Crystal record: YbCrMnBi2 (P3m1)

The starting structure is that of YbMn2Sb2 (P-3m1), with Sb replaced by Bi and half of the Mn replaced by Cr in one ordered arrangement.

PBE: plane-wave DFT (VASP), gave the structure
PET-OMat-S: machine-learned potential, relaxed for itself
SCAN: meta-GGA DFT (VASP), at the PBE geometry

Computing times, on virtual CPUs of a shared server
Method | k-points | One run
PBE (VASP) | 10×10×5 | 3.7 min on 2 CPUs
SCAN (VASP) | 10×10×5 | 7.5 min on 2 CPUs
PET-OMat-S | n/a | under 1 s on 1 CPU
One run is the wall time to compute the 5-atom cell from scratch, at fixed geometry with those k-points, plus any analysis of its bands, orbitals and charges, which differs between methods.

The density of states is a broadened average over interpolated bands, and can be 20% or more from the value at the Fermi level itself. The formation energy's elemental references include antiferromagnetic fcc Mn. PBE: The 4f electrons are frozen in the core as in Yb2+, so there are no 4f levels or moments. SCAN: The 4f electrons are frozen in the core as in Yb2+, so there are no 4f levels or moments. PBE (VASP): With the Yb_2 pseudopotential, volumes can be far from those in all-electron runs with the same functional: YbO's is 5% smaller and YbF2's over 10% smaller, while YbS's is 4% larger. Bulk YbCrMnBi2 was computed with one antiparallel order, which can lower its symmetry. At its relaxed geometry under PBE, the parallel order ends about 285 meV per magnetic atom higher, and no other order was tried.

{"space_group": "P3m1 (No. 156)", "abc_angstrom": [4.434, 4.434, 7.849], "angles": [90, 90, 120], "sites": [["Cr", "1a", 0, 0, 0.6009], ["Mn", "1b", 0.3333, 0.6667, 0.3998], ["Yb", "1c", 0.6667, 0.3333, 0.9984], ["Bi", "1b", 0.3333, 0.6667, 0.7539], ["Bi", "1a", 0, 0, 0.247]]}

Property | PBE | PET-OMat-S | SCAN
Formation energy (eV/atom) | −0.019 | 0.171 | n/a
Spin moment per atom (μB) | 0.09 | n/a | 0.10
Volume per atom (Å³) | 26.73 | 26.50 | n/a
Bulk modulus (GPa) | n/a | 48 | n/a
Density of states at E_F (states/eV per atom) | 0.49 | n/a | 0.42

It has no band gap in PBE, and the states at the Fermi level are mainly Cr d and Mn d.

At 0 K, PET-OMat-S finds it unstable, with imaginary vibration in a supercell of 40 atoms (down to 42i cm⁻¹).